Nb6TlIn (P-4m2)

This crystal was derived from Nb3In (Pm-3n) by making a 2 + 2 superlattice of In and Tl (001) planes.

Method
The geometry is from r2SCAN (VASP, 450 eV cutoff) under symmetry constraints. Values from PBEsol (VASP), the machine-learned potential SevenNet-0 and SG4 (VASP) follow a separate relaxation.

Computing times, on virtual CPUs of a shared Intel Xeon server
Method | k-points | One run
r2SCAN (VASP) | 6×6×3 | 3.7 min on 8 CPUs
PBEsol (VASP) | 6×6×3 | 2.4 min on 6 CPUs
SG4 (VASP) | 6×6×3 | 3.2 min on 4 CPUs
SevenNet-0 | n/a | under 1 s on 1 CPU
One run is the wall time to compute the 16-atom cell from scratch, at fixed geometry with those k-points, plus any analysis of its bands, orbitals and charges, which differs between methods.

SG4 is a GGA for solids, built on the semiclassical atom's expansion to fourth order. The density of states is a broadened average over interpolated bands, and can be 20% or more from the value at the Fermi level itself. The k-mesh alone can make changes of about 3% in the density of states, so its trend here is hardly resolved.

Structure
The crystal is tetragonal (P-4m2). Its primitive cell in POSCAR format:
Nb6TlIn
1.0
5.3156 0 0
0 5.3156 0
0 0 10.6197
Nb Tl In
12 2 2
Direct
0.7508 0 0.2513
0.7483 0 0.7487
0.2492 0 0.2513
0.2517 0 0.7487
0.5 0.2508 0.9987
0.5 0.2483 0.5013
0.5 0.7492 0.9987
0.5 0.7517 0.5013
0 0.5 0.375
0 0.5 0.875
0 0.5 0.125
0 0.5 0.625
0 0 0.9998
0.5 0.5 0.2502
0 0 0.5001
0.5 0.5 0.7499

Stability
At 0 K, SevenNet-0 finds no imaginary vibration in a supercell of 64 atoms. In r2SCAN it is unstable against its elements.

Properties
Property | Method and value
Formation energy (eV/atom) | r2SCAN gives 0.043, PBEsol gives 0.062, SevenNet-0 gives 0.112, SG4 gives 0.051
Volume per atom (Å³) | r2SCAN gives 18.75, PBEsol gives 18.26, SevenNet-0 gives 19.14, SG4 gives 18.29
Bulk modulus (GPa) | SevenNet-0 gives 155
Density of states within 0.4 eV of E_F (states/eV per atom) | r2SCAN gives 1.22, PBEsol gives 1.27, SG4 gives 1.28

It has no band gap in r2SCAN, and the states at the Fermi level are mainly Nb d.